Crystal record: GeBiF5 (C2/c)

GeBiF5 was modelled from SnBiF5 (C2/c) by replacing Sn by Ge.

Structure relaxed by PBEsol in our DFT code. Also run on that structure: the hybrid HSE06 (our DFT code). Relaxed separately: the machine-learned potential SevenNet-0 and r2SCAN (our DFT code).

Computing times, on virtual CPUs of a shared AMD EPYC server
Method | k-points | One run
PBEsol (our DFT code) | 4×4×3 | 41 s on 1 CPU
r2SCAN (our DFT code) | 4×4×3 | 19 s on 1 CPU
TASK (VASP) | 4×4×3 | not given
LC-ωPBE (VASP) | 3×3×2 | not given
HSE06 (our DFT code) | 3×3×2 | 82 s on 1 CPU
SevenNet-0 | n/a | under 1 s on 1 CPU
One run is the wall time to compute the 14-atom cell from scratch, at fixed geometry with those k-points, plus any analysis of its bands, orbitals and charges, which differs between methods.

Spin-orbit coupling is left out of the properties listed below, though the crystal holds Bi.

The crystal is monoclinic, C2/c (No. 15), with a = 9.287 Å, b = 7.370 Å, c = 8.631 Å, β = 113.2°. Its sites are F 4e (0, 0.092, 3/4), 8f (0.031, 0.293, 0.105), 8f (0.258, 0.048, 0.603); Ge 4e (0, 0.477, 1/4); Bi 4a (0, 0, 0). Ge has 4 F at 1.94 to 2.11 Å; Bi has 6 F at 2.23 to 2.32 Å.

Band gap (eV): PBEsol gives 2.87, HSE06 gives 4.05, r2SCAN gives 3.52
Formation energy (eV/atom): PBEsol gives −2.212, SevenNet-0 gives −2.227, r2SCAN gives −2.326
Volume per atom (Å³): PBEsol gives 19.39, SevenNet-0 gives 19.98, r2SCAN gives 18.77
Bulk modulus (GPa): PBEsol gives 23
Harmonic-mean electron mass (m_e): PBEsol gives 0.545
Harmonic-mean hole mass (m_e): PBEsol gives 0.73, r2SCAN gives 1.04
Long-wavelength refractive index: PBEsol gives 1.75, r2SCAN gives 1.69

In PBEsol the gap is direct; the valence edge is mainly F p and Ge s; the conduction edge is mainly Bi p. LC-ωPBE typically makes a semiconductor's gap 4.5 eV too wide. The hybrid LC-ωPBE in the program VASP disagrees on the band gap, giving 9.08 eV. TASK in the program GPAW has no result, as it didn't converge within the allowed steps.

At 0 K, PBEsol finds it unstable, with imaginary vibration at the zone centre (down to 115i cm⁻¹).